Crystal record: MoPt5 (P-62m)

MoPt5 was modelled from MoPd5 (P-62m) by replacing Pd by Pt.

We optimised the atoms and lattice with plane-wave r2SCAN in our DFT code, keeping the symmetry. For comparison we relaxed it with the hybrid HSE06 (our DFT code).

Computing times, on virtual CPUs of a shared AMD EPYC server
Method | k-points | One run
r2SCAN (our DFT code) | 9×9×8 | 67 s on 1 CPU
OFR2 (VASP) | 9×9×8 | not given
r2SCAN+SOC (our DFT code) | 9×9×8 | 2.5 min on 1 CPU
HSE06 (our DFT code) | 7×7×7 | 60 s on 4 CPUs
One run is the wall time to compute the 6-atom cell from scratch, at fixed geometry with those k-points, plus any analysis of its bands, orbitals and charges, which differs between methods.

The plasma energy is the unscreened one, from the bands' slopes on the Fermi surface, which was sampled on a fine grid of its own, and not on the k-mesh. It is not the plasmon's energy, which is shifted by transitions between bands. Among metals that have been measured, Drude fits to optical data mostly come within 10% of such values for simple and noble metals. They are up to about 40% lower for transition metals and their compounds, and lower still for strongly correlated ones. The mean over directions is a root mean square. Spin-orbit coupling can matter with Pt: in tests on metals with 5d elements, it lowered the plasma energy by 5% typically and 17% at most. The resistivity is only the part that phonons cause in a perfect, ordered crystal, by the Boltzmann equation with harmonic phonons and no thermal expansion. In tests, half of 74 compounds measured 1.1 to 2 times r2SCAN's value, or 1.2 to 2.1 times PBEsol's, in part from their defects. A quarter measured more, carbides often several times as much, and a few about a third less than was computed. Spin-orbit coupling is left out, and can matter with Pt: in tests with Ta, W, Re, Ir and Pt, leaving it out put the resistivity 4 to 36% low. With a mean free path under about 3 nm a real metal's resistivity begins to saturate. That is left out, and may be why PBEsol puts titanium's and vanadium's about 25% high. Vanadium's is 60% high in r2SCAN, which makes its coupling too strong. The mean over directions is the inverse of the mean conductivity, and is near a polycrystal's value. HSE06 tends to make a metal's bands too wide and its moments too large, so a GGA is often nearer to measurement.

Hexagonal, P-62m (No. 189), with a = 4.809 Å, c = 4.570 Å
Mo 1a (0, 0, 0)
Pt 2c (1/3, 2/3, 0), 3g (0, 0.3284, 1/2)

At 0 K, r2SCAN finds no imaginary vibration in a supercell of 162 atoms.

Property | Method and value
Formation energy (eV/atom) | r2SCAN gives −0.178, HSE06 gives −0.195
Volume per atom (Å³) | r2SCAN gives 15.25, HSE06 gives 15.06
Resistivity from phonons at 300 K (mean over directions), in μΩ cm | r2SCAN gives 53.2
Drude plasma energy (mean over directions), in eV | r2SCAN gives 3.91

It has no band gap in r2SCAN, and the states at the Fermi level are mainly Pt d. It has none in HSE06 either.